Computed properties of Sr2CoCuP2 (P-6m2)

The starting structure is a calculated one from the Open Quantum Materials Database.

Our DFT code relaxed the cell in r2SCAN, with our DFT code's soft PAW datasets, plane waves to 500 eV, Gaussian smearing of 0.1 eV. That geometry also served for the hybrid HSE06 (our DFT code). A copy was also relaxed with PBEsol (our DFT code) and the machine-learned potential MACE-MPA-0.

Computing times, on virtual CPUs of a shared AMD EPYC server
Method | k-points | One run
r2SCAN (our DFT code) | 10×10×4 | 92 s on 1 CPU
r2SCAN (VASP) | 10×10×4 | not given
PBEsol (our DFT code) | 10×10×4 | 64 s on 1 CPU
MS1 (VASP) | 10×10×4 | not given
r2SCAN (our DFT code, second run) | 10×10×4 | 2.5 min on 1 CPU
HSE06 (our DFT code) | 10×10×4 | 1.9 min on 8 CPUs
HSE12s (our DFT code) | 10×10×4 | 1.8 min on 8 CPUs
MACE-MPA-0 | n/a | under 1 s on 1 CPU
PBEsol+DMFT (w2dynamics) | 10×10×4 | not given
One run is the wall time to compute the 6-atom cell from scratch, at fixed geometry with those k-points, plus any analysis of its bands, orbitals and charges, which differs between methods. DMFT's k-points and times are for primitive cells, which can have fewer atoms, and one run covers its bands and all the iterations of its loop.

r2SCAN tends to overstate a metal's moments. The formation energy's elemental references include orthorhombic P. HSE06 tends to make a metal's bands too wide and its moments too large, so a GGA is often nearer to measurement. The density of states is a broadened average over interpolated bands, and can be 20% or more from the value at the Fermi level itself. The spins were started parallel, and another order may lie lower. A review of the runs doubts the band gap, density of states, spin moment per atom and formation energy from HSE06 (our DFT code) and HSE12s (our DFT code), as the run may have ended in a false, metastable or unconverged electronic or spin state.

The crystal is hexagonal (P-6m2). Its primitive cell in POSCAR format:
Sr2CoCuP2
1.0
3.9869 0 0
-1.9934 3.4527 0
0 0 8.8571
P Co Cu Sr
2 1 1 2
Direct
0.3333 0.6667 0.5
0.6667 0.3333 0
0.3333 0.6667 0
0.6667 0.3333 0.5
0 0 0.2481
0 0 0.7519

At 0 K, PBEsol finds no imaginary vibration at the zone centre.

Property | r2SCAN | HSE06 | PBEsol | MACE-MPA-0
Formation energy (eV/atom) | −0.815 | n/a | −0.767 | −0.738
Spin moment per atom (μB) | 0.23 | 0.31 | 0.03 | n/a
Volume per atom (Å³) | 20.32 | n/a | 19.54 | 20.57
Bulk modulus (GPa) | n/a | n/a | 79 | 71
Density of states at E_F (states/eV per atom) | 0.55 | 0.21 | 0.66 | n/a
Shear modulus (GPa) | n/a | n/a | 43 | 38
Debye temperature from elasticity (K) | n/a | n/a | 358 | 338
Highest phonon at Γ (cm⁻¹) | n/a | n/a | 323 | 266

It has no band gap in r2SCAN, and the states at the Fermi level are mainly Co d. It has none in HSE06 or HSE12s either. With 14×14×5 k-points in place of 10×10×4, r2SCAN gives a spin moment per atom of 0.26 μB. Dynamical mean-field theory (PBEsol+DMFT in w2dynamics; U = 7.3 eV and J = 0.88 eV on Co d; a static U of 2 eV on P p) describes the paramagnet at 600 K. Such results depend on U and J, and some true Mott insulators stay metals. The paramagnet is a Fermi liquid. It has a mass enhancement of 2.3 and unscreened d moments of up to 1.0 μB.